Computed properties of IrRhP2S2 (P21)

IrRhP2S2 was built from IrSbS (P213) by replacing Sb by P, then replacing 50% of the Ir by Rh in an ordered pattern.

Our DFT code relaxed the cell in HSE06, with our DFT code's soft PAW datasets, plane waves to 420 eV, Gaussian smearing of 0.02 eV. That geometry also served for SCAN (GPAW). A copy was also relaxed with r2SCAN (our DFT code) and the machine-learned potential MACE-MPA-0.

Computing times, on virtual CPUs of a shared AMD EPYC server
Method | k-points | One run
HSE06 (our DFT code) | 4×4×4 | 86 s on 2 CPUs
r2SCAN (our DFT code) | 4×4×4 | 46 s on 1 CPU
SCAN (GPAW) | 4×4×4 | not given
r2SCAN-L (VASP) | 4×4×4 | not given
RS-DDH (our DFT code) | 3×3×3 | 49 s on 1 CPU
MACE-MPA-0 | n/a | under 1 s on 1 CPU
One run is the wall time to compute the 12-atom cell from scratch, at fixed geometry with those k-points, plus any analysis of its bands, orbitals and charges, which differs between methods. One run of RS-DDH (our DFT code) leaves out the run for its permittivity.

Spin-orbit coupling is left out of the properties listed below, though the crystal holds Ir. The formation energy's elemental references include orthorhombic P and the S8 molecule.

{"space_group": "P21 (No. 4)", "abc_angstrom": [5.633, 5.633, 5.633], "angles": [90, 90.01, 90], "sites": [["S", "2a", 0.6395, 0.1099, 0.609], ["S", "2a", 0.859, 0.3901, 0.1108], ["P", "2a", 0.1391, 0.3889, 0.6112], ["P", "2a", 0.3608, 0.1105, 0.1103], ["Rh", "2a", 0.7449, 0.9953, 0.0045], ["Ir", "2a", 0.2452, 0.0054, 0.4943]]}

Band gap (eV): HSE06 gives 2.53, r2SCAN gives 1.90, SCAN gives 2.05
Formation energy (eV/atom): HSE06 gives −0.961, r2SCAN gives −0.876, MACE-MPA-0 gives −0.734
Volume per atom (Å³): HSE06 gives 14.90, r2SCAN gives 15.16, MACE-MPA-0 gives 15.68
Bulk modulus (GPa): MACE-MPA-0 gives 172
Shear modulus (GPa): MACE-MPA-0 gives 103
Debye temperature from elasticity (K): MACE-MPA-0 gives 492

In HSE06 the gap is indirect.

At 0 K, HSE06 finds no imaginary vibration at the zone centre.